Computed properties of La2CdGa (Amm2)

La2CdGa was modelled from La2CdSi (Amm2; itself made from GdGa by substitution) by replacing Si by Ga.

We optimised the atoms and lattice with plane-wave PBE in Quantum ESPRESSO, keeping the symmetry. We then ran r2SCAN (VASP) on the result. For comparison we relaxed it with the machine-learned potential PET-OMAD-S.

Computing times, on virtual CPUs of a shared server
Method | k-points | One run
PBE (Quantum ESPRESSO) | 8×9×9 | 4.7 min on 8 CPUs
r2SCAN (VASP) | 8×9×9 | not given
PET-OMAD-S | n/a | under 1 s on 1 CPU
One run is the wall time to compute the 4-atom cell from scratch, at fixed geometry with those k-points, plus any analysis of its bands, orbitals and charges, which differs between methods.

The cell's proportions changed by 27% as it relaxed. A machine-learned potential finds that this structure, once disturbed, distorts and gains at least 6 meV per atom. The density of states is a broadened average over interpolated bands, and can be 20% or more from the value at the Fermi level itself. The Fermi velocity is from interpolated bands, which at times puts it 10 to 20% too low.

data_La2CdGa
_symmetry_space_group_name_H-M 'Amm2'
_symmetry_Int_Tables_number 38
_cell_length_a 4.784
_cell_length_b 3.894
_cell_length_c 12.455
_cell_angle_alpha 90
_cell_angle_beta 90
_cell_angle_gamma 90
loop_
_atom_site_label
_atom_site_fract_x
_atom_site_fract_y
_atom_site_fract_z
Ga1 0 0 0.9279
Cd1 0.5 0 0.0665
La1 0 0 0.6573
La2 0.5 0 0.3482

At 0 K, PET-OMAD-S finds it unstable against strain.

Property | PBE | PET-OMAD-S | r2SCAN
Formation energy (eV/atom) | −0.394 | −0.432 | n/a
Volume per atom (Å³) | 29.00 | 26.85 | n/a
Density of states at E_F (states/eV per atom) | 1.04 | n/a | 0.89
Mean Fermi velocity (10⁵ m/s) | 2.5 | n/a | 2.6

It has no band gap in PBE, and the states at the Fermi level are mainly La d.